Relaxed structures: CaV2O6

A uniaxial stress strained CaV2O6 along [010]. Positive strain is tensile. The atoms and the rest of the lattice relaxed, so that the only stress is the imposed one.

CaV2O6 (C2/m), relaxed in r2SCAN (VASP):
{"group": "C2/m", "cell": {"a": 10.116, "b": 3.642, "c": 7.142, "beta": 103.62}, "sites": [["Ca", "2a", 0, 0, 0], ["O", "4i", 0.0878, 0, 0.7263], ["O", "4i", 0.141, 0.5, 0.1256], ["O", "4i", 0.2473, 0, 0.3969], ["V", "4i", 0.2351, 0, 0.6703]]}

CaV2O6 (C2/m), relaxed in HSE06 (VASP):
{"group": "C2/m", "cell": {"a": 10.676, "b": 3.635, "c": 7.162, "beta": 101.14}, "sites": [["Ca", "2a", 0, 0, 0], ["O", "4i", 0.122, 0.5, 0.1473], ["O", "4i", 0.1227, 0, 0.762], ["O", "4i", 0.2385, 0, 0.397], ["V", "4i", 0.2488, 0.5, 0.3247]]}

CaV2O6 (C2/m), -0.5% uniaxial strain along [010], relaxed in r2SCAN (VASP):
{"group": "C2/m", "cell": {"a": 10.122, "b": 3.624, "c": 7.161, "beta": 103.44}, "sites": [["Ca", "2a", 0, 0, 0], ["O", "4i", 0.0879, 0, 0.7268], ["O", "4i", 0.1414, 0.5, 0.1255], ["O", "4i", 0.2464, 0, 0.397], ["V", "4i", 0.2353, 0, 0.6709]]}

CaV2O6 (C2/m), -0.5% uniaxial strain along [010], relaxed in PBEsol (VASP):
{"group": "C2/m", "cell": {"a": 10.356, "b": 3.603, "c": 7.193, "beta": 102.17}, "sites": [["Ca", "2a", 0, 0, 0], ["O", "4i", 0.1038, 0, 0.7446], ["O", "4i", 0.1317, 0.5, 0.1328], ["O", "4i", 0.2409, 0, 0.3967], ["V", "4i", 0.2436, 0, 0.6745]]}

CaV2O6 (C2/m), -0.5% uniaxial strain along [010], relaxed in HSE06 (VASP):
{"group": "C2/m", "cell": {"a": 10.673, "b": 3.617, "c": 7.185, "beta": 100.98}, "sites": [["Ca", "2a", 0, 0, 0], ["O", "4i", 0.1224, 0.5, 0.1471], ["O", "4i", 0.1227, 0, 0.762], ["O", "4i", 0.2376, 0, 0.3973], ["V", "4i", 0.2486, 0.5, 0.3243]]}

CaV2O6 (C2/m), -1% uniaxial strain along [010], relaxed in r2SCAN (VASP):
{"group": "C2/m", "cell": {"a": 10.144, "b": 3.606, "c": 7.183, "beta": 103.16}, "sites": [["Ca", "2a", 0, 0, 0], ["O", "4i", 0.0892, 0, 0.728], ["O", "4i", 0.1412, 0.5, 0.1255], ["O", "4i", 0.2446, 0, 0.3968], ["V", "4i", 0.2362, 0, 0.6718]]}

CaV2O6 (C2/m), -1% uniaxial strain along [010], relaxed in PBEsol (VASP):
{"group": "C2/m", "cell": {"a": 10.408, "b": 3.584, "c": 7.217, "beta": 101.71}, "sites": [["Ca", "2a", 0, 0, 0], ["O", "4i", 0.1071, 0, 0.7482], ["O", "4i", 0.13, 0.5, 0.1344], ["O", "4i", 0.2384, 0, 0.3968], ["V", "4i", 0.2455, 0, 0.6755]]}

CaV2O6 (C2/m), -1% uniaxial strain along [010], relaxed in HSE06 (VASP):
{"group": "C2/m", "cell": {"a": 10.674, "b": 3.598, "c": 7.208, "beta": 100.78}, "sites": [["Ca", "2a", 0, 0, 0], ["O", "4i", 0.1226, 0.5, 0.1469], ["O", "4i", 0.1228, 0, 0.7622], ["O", "4i", 0.2365, 0, 0.3975], ["V", "4i", 0.2483, 0.5, 0.3238]]}

CaV2O6 (C2/m), -1.5% uniaxial strain along [010], relaxed in r2SCAN (VASP):
{"group": "C2/m", "cell": {"a": 10.152, "b": 3.587, "c": 7.201, "beta": 102.95}, "sites": [["Ca", "2a", 0, 0, 0], ["O", "4i", 0.0896, 0, 0.7286], ["O", "4i", 0.1415, 0.5, 0.1252], ["O", "4i", 0.2431, 0, 0.3966], ["V", "4i", 0.2367, 0, 0.6726]]}

CaV2O6 (C2/m), -1.5% uniaxial strain along [010], relaxed in PBEsol (VASP):
{"group": "C2/m", "cell": {"a": 10.431, "b": 3.566, "c": 7.237, "beta": 101.36}, "sites": [["Ca", "2a", 0, 0, 0], ["O", "4i", 0.1087, 0, 0.7497], ["O", "4i", 0.1296, 0.5, 0.1348], ["O", "4i", 0.2364, 0, 0.3969], ["V", "4i", 0.2466, 0, 0.6763]]}

CaV2O6 (C2/m), -1.5% uniaxial strain along [010], other dimensions held, relaxed in r2SCAN (VASP):
{"group": "C2/m", "cell": {"a": 10.117, "b": 3.587, "c": 7.142, "beta": 103.62}, "sites": [["Ca", "2a", 0, 0, 0], ["O", "4i", 0.0853, 0, 0.724], ["O", "4i", 0.1445, 0.5, 0.1209], ["O", "4i", 0.245, 0, 0.3963], ["V", "4i", 0.234, 0, 0.6723]]}

CaV2O6 (C2/m), -1.5% uniaxial strain along [010], other dimensions held, relaxed in PBEsol (VASP):
{"group": "C2/m", "cell": {"a": 10.321, "b": 3.566, "c": 7.171, "beta": 102.51}, "sites": [["Ca", "2a", 0, 0, 0], ["O", "4i", 0.0989, 0, 0.7391], ["O", "4i", 0.136, 0.5, 0.1267], ["O", "4i", 0.2399, 0, 0.3961], ["V", "4i", 0.2412, 0, 0.6755]]}

CaV2O6 (C2/m), -1.5% uniaxial strain along [010], other dimensions held, relaxed in HSE06 (VASP):
{"group": "C2/m", "cell": {"a": 10.666, "b": 3.58, "c": 7.163, "beta": 101.18}, "sites": [["Ca", "2a", 0, 0, 0], ["O", "4i", 0.1172, 0, 0.7553], ["O", "4i", 0.1275, 0.5, 0.1399], ["O", "4i", 0.2369, 0, 0.3968], ["V", "4i", 0.249, 0, 0.6769]]}
